Triclinic Ti5Cr from first principles

Ti5Cr was built from Ti5Mo (P-1) by replacing Mo by Cr.

Method
The geometry is from r2SCAN (our DFT code, 500 eV cutoff) under symmetry constraints. Values from the hybrid HSE06 (our DFT code), PBEsol (our DFT code) and the machine-learned potential SevenNet-l3i5 follow a separate relaxation.

Computing times, on virtual CPUs of a shared AMD EPYC server
Method | k-points | One run
r2SCAN (our DFT code) | 15×8×6 | 2.7 min on 1 CPU
PBEsol (our DFT code) | 15×8×6 | 94 s on 1 CPU
OFR2 (VASP) | 15×8×6 | not given
r2SCAN (our DFT code, second run) | 15×8×6 | 90 s on 1 CPU
HSE06 (our DFT code) | 12×7×5 | 60 s on 6 CPUs
SevenNet-l3i5 | n/a | under 1 s on 1 CPU
One run is the wall time to compute the 6-atom cell from scratch, at fixed geometry with those k-points, plus any analysis of its bands, orbitals and charges, which differs between methods.

The properties listed below are for a state with no moment on Cr. HSE06 tends to make a metal's bands too wide and its moments too large, so a GGA is often nearer to measurement. The density of states is a broadened average over interpolated bands, and can be 20% or more from the value at the Fermi level itself.

Structure
data_Ti5Cr
_symmetry_space_group_name_H-M 'P-1'
_symmetry_Int_Tables_number 2
_cell_length_a 2.867
_cell_length_b 5.356
_cell_length_c 6.77
_cell_angle_alpha 77.37
_cell_angle_beta 78.13
_cell_angle_gamma 75.33
loop_
_atom_site_label
_atom_site_fract_x
_atom_site_fract_y
_atom_site_fract_z
Ti1 0 0 0
Ti2 0.2275 0.1911 0.3215
Ti3 0.462 0.3406 0.6879
Cr1 0.5 0.5 0

Properties
Property | Method and value
Formation energy (eV/atom) | r2SCAN gives 0.113, HSE06 gives 0.233, PBEsol gives 0.055, SevenNet-l3i5 gives 0.007
Volume per atom (Å³) | r2SCAN gives 16.15, HSE06 gives 16.13, PBEsol gives 15.62, SevenNet-l3i5 gives 16.23
Bulk modulus (GPa) | PBEsol gives 124, SevenNet-l3i5 gives 117
Density of states at E_F (states/eV per atom) | r2SCAN gives 1.11, HSE06 gives 0.63, PBEsol gives 1.26
Shear modulus (GPa) | PBEsol gives 42, SevenNet-l3i5 gives 21
Debye temperature from elasticity (K) | PBEsol gives 382, SevenNet-l3i5 gives 275
Highest phonon at Γ (cm⁻¹) | r2SCAN gives 268, HSE06 gives 290, PBEsol gives 264, SevenNet-l3i5 gives 289

It has no band gap in r2SCAN, and the states at the Fermi level are mainly Ti d. It has none in HSE06 either.

Stability
At 0 K, r2SCAN finds no imaginary vibration at the zone centre. In r2SCAN it is unstable against its elements.